Relaxed structures: Hf3ZrO8

Biaxial strain was applied to Hf3ZrO8 in the (100) plane. Positive strain is tensile. Indices refer to the conventional cell of the ordered crystal (I-42m). On the tetragonal axes of the simpler crystal in which Zr and Hf aren't told apart, (100) is of the type {110}. The atoms and the rest of the lattice relaxed, so that the only stress is the imposed one.

Hf3ZrO8 (I-42m), relaxed in PBE (Quantum ESPRESSO):
{"group": "I-42m", "cell": {"a": 5.101, "c": 10.501}, "sites": [["Hf", "2b", 0, 0, 0.5], ["Hf", "4d", 0, 0.5, 0.25], ["O", "8i", 0.2469, 0.2469, 0.6526], ["O", "8i", 0.2496, 0.2496, 0.902], ["Zr", "2a", 0, 0, 0]]}

Hf3ZrO8 (I-42m), -1.5% biaxial strain in the (100) plane, relaxed in PBE (Quantum ESPRESSO):
{"group": "I222", "cell": {"a": 5.025, "b": 5.131, "c": 10.345}, "sites": [["Hf", "2c", 0, 0, 0.5], ["Hf", "4j", 0, 0.5, 0.2498], ["O", "8k", 0.2469, 0.2473, 0.3503], ["O", "8k", 0.2492, 0.2501, 0.1008], ["Zr", "2a", 0, 0, 0]]}

Hf3ZrO8 (I-42m), +1.5% biaxial strain in the (100) plane, relaxed in PBE (Quantum ESPRESSO):
{"group": "I222", "cell": {"a": 5.071, "b": 5.178, "c": 10.66}, "sites": [["Hf", "2c", 0, 0, 0.5], ["Hf", "4j", 0, 0.5, 0.2465], ["O", "8k", 0.2442, 0.2503, 0.6554], ["O", "8k", 0.2451, 0.2549, 0.9049], ["Zr", "2a", 0, 0, 0]]}

Hf3ZrO8 (I-42m), +3% biaxial strain in the (100) plane, relaxed in PBE (Quantum ESPRESSO):
{"group": "I222", "cell": {"a": 5.049, "b": 5.254, "c": 10.817}, "sites": [["Hf", "2c", 0, 0, 0.5], ["Hf", "4j", 0, 0.5, 0.2341], ["O", "8k", 0.23, 0.2717, 0.9099], ["O", "8k", 0.2361, 0.2632, 0.6583], ["Zr", "2a", 0, 0, 0]]}

Hf3ZrO8 (I-42m), +3% biaxial strain in the (100) plane, other dimensions held, relaxed in PBE (Quantum ESPRESSO):
{"group": "I222", "cell": {"a": 5.101, "b": 5.254, "c": 10.817}, "sites": [["Hf", "2c", 0, 0, 0.5], ["Hf", "4j", 0, 0.5, 0.2331], ["O", "8k", 0.2286, 0.2727, 0.9106], ["O", "8k", 0.2349, 0.2633, 0.6588], ["Zr", "2a", 0, 0, 0]]}
